Relaxed structures: TiNbCN

In TiNbCN, every Nb atom was replaced by V or Ru. Each began in the structure of TiNbCN, and the atoms and the lattice relaxed within its symmetry.

TiNbCN (P3m1), relaxed in WC (SIESTA):
{"group": "P3m1", "cell": {"a": 2.973, "c": 5.55}, "sites": [["C", "1b", "1/3", "2/3", 0.9946], ["N", "1b", "1/3", "2/3", 0.5054], ["Nb", "1c", "2/3", "1/3", 0.2487], ["Ti", "1c", "2/3", "1/3", 0.7513]]}

TiVCN (P3m1), spin-polarized, relaxed in WC (SIESTA):
{"group": "P3m1", "cell": {"a": 2.856, "c": 5.348}, "sites": [["C", "1b", "1/3", "2/3", 0.0114], ["N", "1b", "1/3", "2/3", 0.4915], ["Ti", "1c", "2/3", "1/3", 0.7483], ["V", "1c", "2/3", "1/3", 0.2488]]}

TiRuCN (P3m1), unstable to distortion according to a learned potential, relaxed in PBEsol (our DFT code):
{"group": "P3m1", "cell": {"a": 2.856, "c": 5.555}, "sites": [["C", "1b", "1/3", "2/3", 0.014], ["N", "1b", "1/3", "2/3", 0.525], ["Ru", "1c", "2/3", "1/3", 0.2321], ["Ti", "1c", "2/3", "1/3", 0.7289]]}

TiRuCN (P3m1), unstable to distortion according to a learned potential, relaxed in r2SCAN (our DFT code):
{"group": "P3m1", "cell": {"a": 2.888, "c": 5.589}, "sites": [["C", "1b", "1/3", "2/3", 0.0155], ["N", "1b", "1/3", "2/3", 0.5301], ["Ru", "1c", "2/3", "1/3", 0.2277], ["Ti", "1c", "2/3", "1/3", 0.7267]]}

TiRuCN (P3m1), unstable to distortion according to a learned potential, relaxed in WC (SIESTA):
{"group": "P3m1", "cell": {"a": 2.871, "c": 5.576}, "sites": [["C", "1b", "1/3", "2/3", 0.0134], ["N", "1b", "1/3", "2/3", 0.5259], ["Ru", "1c", "2/3", "1/3", 0.2319], ["Ti", "1c", "2/3", "1/3", 0.7288]]}

TiRuCN (P3m1), held on the lattice of TiNbCN, relaxed in PBEsol (our DFT code):
{"group": "P3m1", "cell": {"a": 2.963, "c": 5.53}, "sites": [["C", "1b", "1/3", "2/3", 0.0187], ["N", "1b", "1/3", "2/3", 0.5314], ["Ru", "1c", "2/3", "1/3", 0.2247], ["Ti", "1c", "2/3", "1/3", 0.7252]]}

TiRuCN (P3m1), held on the lattice of TiNbCN, relaxed in WC (SIESTA):
{"group": "P3m1", "cell": {"a": 2.973, "c": 5.55}, "sites": [["C", "1b", "1/3", "2/3", 0.0179], ["N", "1b", "1/3", "2/3", 0.5319], ["Ru", "1c", "2/3", "1/3", 0.2249], ["Ti", "1c", "2/3", "1/3", 0.7253]]}
